Crystal record: Pb2Cd2S3Te (Cm)

The starting structure is that of PbSnSeTe (R3m), with half of the Te replaced by S and Se replaced by S and Sn replaced by Cd in one ordered arrangement.

Our DFT code relaxed the cell in r2SCAN, with our DFT code's soft PAW datasets, plane waves to 500 eV, Gaussian smearing of 0.02 eV. That geometry also served for r2SCAN+SOC (our DFT code). A copy was also relaxed with the hybrid HSE06 (our DFT code) and PBEsol (our DFT code).

Computing times, on virtual CPUs of a shared AMD EPYC server
Method | k-points | One run
r2SCAN (our DFT code) | 7×7×4 | 2.6 min on 1 CPU
r2SCAN (VASP) | 7×7×4 | not given
PBEsol (our DFT code) | 7×7×4 | 95 s on 1 CPU
r2SCAN+SOC (our DFT code) | 7×7×4 | 3 min on 2 CPUs
HSE06 (our DFT code) | 7×7×4 | 4 min on 6 CPUs
HSEsol+SOC (our DFT code) | 4×4×2 | 5.6 min on 4 CPUs
One run is the wall time to compute the 8-atom cell from scratch, at fixed geometry with those k-points, plus any analysis of its bands, orbitals and charges, which differs between methods. Semilocal runs correct the energies, forces and stresses of HSEsol+SOC (our DFT code) for a coarse k-mesh, and a single run's time leaves them out.

The formation energy's elemental references include the S8 molecule.

Property | Method and value
Band gap (eV) | r2SCAN gives 0.89, HSE06 gives 1.27, PBEsol gives 0.44, r2SCAN+SOC gives 0.68
Formation energy (eV/atom) | r2SCAN gives −0.611, HSE06 gives −0.531, PBEsol gives −0.463
Volume per atom (Å³) | r2SCAN gives 25.69, HSE06 gives 26.29, PBEsol gives 24.69
Bulk modulus (GPa) | PBEsol gives 54
Harmonic-mean electron mass (m_e) | r2SCAN gives 0.268, PBEsol gives 0.256, r2SCAN+SOC gives 0.283
Harmonic-mean hole mass (m_e) | r2SCAN gives 0.51, PBEsol gives 0.46

In r2SCAN the gap is indirect; the valence edge is mainly S p and Te p; the conduction edge is mainly Pb p and Cd s.

At 0 K, PBEsol finds no imaginary vibration at the zone centre.

Monoclinic, Cm (No. 8), with a = 13.610 Å, b = 4.110 Å, c = 7.433 Å, β = 98.7°
S 2a (0.8627, 0, 0.620), 2a (0.3731, 0, 0.164), 2a (0.1341, 0, 0.368)
Cd 2a (0.2443, 0, 0.696), 2a (0.7547, 0, 0.267)
Te 2a (0.6475, 0, 0.895)
Pb 2a (0.9827, 0, 0.000), 2a (0.5008, 0, 0.489)